Monoclinic InGaScAlSe6 from first principles

This crystal was modelled from InGaAl2O6 (Cm; itself made from Al2O3 by substitution) by replacing 50% of the Al by Sc in an ordered pattern, then replacing O by Se.

The geometry is from PBE (VASP, 520 eV cutoff) under symmetry constraints. Single-point runs followed with r2SCAN (VASP). Values from the machine-learned potential SevenNet-0 follow a separate relaxation.

Computing times, on virtual CPUs of a shared server
Method | k-points | One run
PBE (VASP) | 7×4×7 | 4.7 min on 2 CPUs
r2SCAN (VASP) | 7×4×7 | 5.2 min on 6 CPUs
SevenNet-0 | n/a | under 1 s on 1 CPU
One run is the wall time to compute the 10-atom cell from scratch, at fixed geometry with those k-points, plus any analysis of its bands, orbitals and charges, which differs between methods.

data_InGaScAlSe6
_symmetry_space_group_name_H-M 'Cm'
_symmetry_Int_Tables_number 8
_cell_length_a 17.904
_cell_length_b 3.879
_cell_length_c 7.369
_cell_angle_alpha 90
_cell_angle_beta 107.95
_cell_angle_gamma 90
loop_
_atom_site_label
_atom_site_fract_x
_atom_site_fract_y
_atom_site_fract_z
Se1 0.8288 0 0.9692
Se2 0.1759 0 0.0925
Se3 0.491 0 0.6687
Se4 0.51 0 0.1771
Se5 0.1646 0 0.5509
Se6 0.8164 0 0.4442
Sc1 0.942 0 0.2983
Al1 0.6559 0 0.3031
Ga1 0.0839 0 0.7732
In1 0.3316 0 0.7228

Sc has 4 Se at 2.59 to 2.78 Å; Al has 6 Se at 2.49 to 2.74 Å; In has 6 Se at 2.67 to 3.00 Å.

Band gap (eV): PBE gives 0.59, r2SCAN gives 0.98
Formation energy (eV/atom): PBE gives −0.788, SevenNet-0 gives −0.815
Volume per atom (Å³): PBE gives 24.34, SevenNet-0 gives 24.05
Bulk modulus (GPa): SevenNet-0 gives 35
Harmonic-mean electron mass (m_e): PBE gives 0.138

In PBE the gap is nearly direct; the valence edge is mainly Se p.

At 0 K, SevenNet-0 finds no imaginary vibration in a supercell of 80 atoms.